Relaxed structures: Al3AsSb2

Biaxial strain was applied to Al3AsSb2 in the (001) plane. Positive strain is tensile. The atoms and the rest of the lattice relaxed, so that the only stress is the imposed one.

Al3AsSb2 (Imm2), -1% biaxial strain in the (001) plane, relaxed in PBE (VASP):
{"group": "Imm2", "cell": {"a": 4.249, "b": 12.735, "c": 6.113}, "sites": [["Al", "2a", 0, 0, 0.9768], ["Al", "4d", 0, 0.3428, 0.0118], ["As", "2b", 0, 0.5, 0.2522], ["Sb", "4d", 0, 0.1652, 0.2487]]}

Al3AsSb2 (Imm2), -2% biaxial strain in the (001) plane, relaxed in PBE (VASP):
{"group": "Imm2", "cell": {"a": 4.206, "b": 12.607, "c": 6.169}, "sites": [["Al", "2a", 0, 0, 0.9767], ["Al", "4d", 0, 0.3427, 0.0118], ["As", "2b", 0, 0.5, 0.2522], ["Sb", "4d", 0, 0.165, 0.2487]]}

Al3AsSb2 (Imm2), -3% biaxial strain in the (001) plane, relaxed in PBE (VASP):
{"group": "Imm2", "cell": {"a": 4.163, "b": 12.478, "c": 6.224}, "sites": [["Al", "2a", 0, 0, 0.0234], ["Al", "4d", 0, 0.3427, 0.9881], ["As", "2b", 0, 0.5, 0.7478], ["Sb", "4d", 0, 0.1649, 0.7512]]}

Al3AsSb2 (Imm2), -3% biaxial strain in the (001) plane, other dimensions held, relaxed in PBE (VASP):
{"group": "Imm2", "cell": {"a": 4.163, "b": 12.478, "c": 6.056}, "sites": [["Al", "2a", 0, 0, 0.0238], ["Al", "4d", 0, 0.3429, 0.988], ["As", "2b", 0, 0.5, 0.7469], ["Sb", "4d", 0, 0.1651, 0.7517]]}
